Crystal record: Nb3SnS8 (Imm2)

Nb3SnS8 was derived from Mo3SnS8 (Imm2; itself made from MoS2 by substitution) by replacing Mo by Nb.

The geometry is from PBE+D3(BJ) (420 eV cutoff) under symmetry constraints. Values from r2SCAN+D3(BJ)-ATM follow a separate relaxation.

Computing times, on virtual CPUs of a shared Intel Xeon (Granite Rapids) server
Method | k-points | One run
PBE+D3(BJ) | 9×9×9 | 4.5 min on 2 CPUs
r2SCAN+D3(BJ)-ATM | 9×9×9 | 2.1 min on 4 CPUs
One run is the wall time to compute the 12-atom cell from scratch, at fixed geometry with those k-points, plus any analysis of its bands, orbitals and charges, which differs between methods.

The density of states is a broadened average over interpolated bands, and can be 20% or more from the value at the Fermi level itself. The orbitals' densities at the program's own Fermi level add up to more than the PBE+D3(BJ) density of states. Two such values in three are over 10% too low, and some by half. The formation energy's elemental references include the S8 molecule.

The crystal is orthorhombic (Imm2). Its primitive cell in POSCAR format:
Nb3SnS8
1.0
0 -3.3881 0
-5.8688 0 0
-2.9344 1.694 -11.8951
S Nb Sn
8 3 1
Direct
0.9331 0.7511 0.8662
0.3143 0.0219 0.6286
0.0669 0.6173 0.1338
0.1851 0.1528 0.3701
0.4318 0.2108 0.8636
0.8149 0.5229 0.6299
0.5682 0.0744 0.1364
0.6857 0.6505 0.3714
0.7496 0.9214 0.4991
0.5 0.8277 0
0.2504 0.4205 0.5009
0 0.3288 0

Property | Method and value
Formation energy (eV/atom) | PBE+D3(BJ) gives −0.876, r2SCAN+D3(BJ)-ATM gives −0.959
Volume per atom (Å³) | PBE+D3(BJ) gives 19.71, r2SCAN+D3(BJ)-ATM gives 20.67
Density of states within 0.4 eV of E_F (states/eV per atom) | PBE+D3(BJ) gives 0.56, r2SCAN+D3(BJ)-ATM gives 0.52

It has no band gap in PBE+D3(BJ), and the states at the Fermi level are mainly Nb d and S p. The tight-binding model GFN1-xTB has no result, as it relaxes the crystal to another structure.